Relaxed structures: W

Superlattices of W and V were built with (111) interfaces. Each has n planes of W and then n of V, and n was varied. Each stands free: its atoms and lattice relaxed, so the two kinds of layer share one in-plane lattice. The two pure crystals are given unstrained, in the same structure.

VW (Pm-3m), 1 + 1 superlattice, relaxed in r2SCAN (our DFT code):
{"group": "Pm-3m", "cell": {"a": 3.066}, "sites": [["V", "1a", 0, 0, 0], ["W", "1b", 0.5, 0.5, 0.5]]}

VW (Pm-3m), 1 + 1 superlattice, relaxed in rev-vdW-DF2 (VASP):
{"group": "Pm-3m", "cell": {"a": 3.062}, "sites": [["V", "1a", 0, 0, 0], ["W", "1b", 0.5, 0.5, 0.5]]}

VW (Pm-3m), 1 + 1 superlattice, relaxed in r2SCAN+SOC (our DFT code):
{"group": "Pm-3m", "cell": {"a": 3.065}, "sites": [["V", "1a", 0, 0, 0], ["W", "1b", 0.5, 0.5, 0.5]]}

VW (Fd-3m), 2 + 2 superlattice, relaxed in r2SCAN (our DFT code):
{"group": "Fd-3m", "origin": 2, "cell": {"a": 6.156}, "sites": [["V", "8b", 0.125, 0.125, 0.625], ["W", "8a", 0.125, 0.125, 0.125]]}

VW (Fd-3m), 2 + 2 superlattice, relaxed in PBEsol (our DFT code):
{"group": "Fd-3m", "origin": 2, "cell": {"a": 6.119}, "sites": [["V", "8a", 0.125, 0.125, 0.125], ["W", "8b", 0.125, 0.125, 0.625]]}

VW (P-3m1), 3 + 3 superlattice, relaxed in r2SCAN (our DFT code):
{"group": "P-3m1", "cell": {"a": 4.381, "c": 5.257}, "sites": [["V", "1a", 0, 0, 0], ["V", "2d", "1/3", "2/3", 0.8364], ["W", "1b", 0, 0, 0.5], ["W", "2d", "1/3", "2/3", 0.3263]]}

VW (P-3m1), 3 + 3 superlattice, relaxed in PBEsol (our DFT code):
{"group": "P-3m1", "cell": {"a": 4.351, "c": 5.239}, "sites": [["V", "1b", 0, 0, 0.5], ["V", "2d", "1/3", "2/3", 0.6635], ["W", "1a", 0, 0, 0], ["W", "2d", "1/3", "2/3", 0.1739]]}

VW (R-3m), 4 + 4 superlattice, relaxed in r2SCAN (our DFT code):
{"group": "R-3m", "cell": {"a": 4.388, "c": 21.033}, "sites": [["V", "6c", 0, 0, 0.0596], ["V", "6c", 0, 0, 0.3135], ["W", "6c", 0, 0, 0.1886], ["W", "6c", 0, 0, 0.4347]]}

VW (R-3m), 4 + 4 superlattice, relaxed in PBEsol (our DFT code):
{"group": "R-3m", "cell": {"a": 4.36, "c": 20.943}, "sites": [["V", "6c", 0, 0, 0.1866], ["V", "6c", 0, 0, 0.4404], ["W", "6c", 0, 0, 0.0654], ["W", "6c", 0, 0, 0.3114]]}
